Relaxed structures: In5GaN6

In In5GaN6, every Ga atom was replaced by B, Al or Sc. Each began in the structure of In5GaN6, and the atoms and the lattice relaxed within its symmetry.

In5BN6 (Cm), unstable to distortion according to a learned potential, relaxed in PBE (VASP):
{"group": "Cm", "cell": {"a": 12.73, "b": 3.487, "c": 7.964, "beta": 104.11}, "sites": [["B", "2a", 0.0307, 0, 0.5951], ["In", "2a", 0.1126, 0, 0.2387], ["In", "2a", 0.2198, 0.5, 0.9336], ["In", "2a", 0.267, 0.5, 0.565], ["In", "2a", 0.3982, 0, 0.2925], ["In", "2a", 0.4569, 0, 0.8669], ["N", "2a", 0.0962, 0.5, 0.0802], ["N", "2a", 0.1186, 0.5, 0.6633], ["N", "2a", 0.2667, 0, 0.4115], ["N", "2a", 0.3275, 0, 0.0085], ["N", "2a", 0.4484, 0.5, 0.7033], ["N", "2a", 0.4974, 0.5, 0.4013]]}

In5AlN6 (Cm), relaxed in PBE (VASP):
{"group": "Cm", "cell": {"a": 12.894, "b": 3.494, "c": 8.307, "beta": 104.86}, "sites": [["Al", "2a", 0.0521, 0, 0.6095], ["In", "2a", 0.1104, 0, 0.2289], ["In", "2a", 0.2191, 0.5, 0.9386], ["In", "2a", 0.2742, 0.5, 0.56], ["In", "2a", 0.3929, 0, 0.285], ["In", "2a", 0.448, 0, 0.8801], ["N", "2a", 0.0956, 0.5, 0.0732], ["N", "2a", 0.1321, 0.5, 0.6693], ["N", "2a", 0.2635, 0, 0.4064], ["N", "2a", 0.3214, 0, 0.0129], ["N", "2a", 0.4387, 0.5, 0.7221], ["N", "2a", 0.4918, 0.5, 0.3741]]}
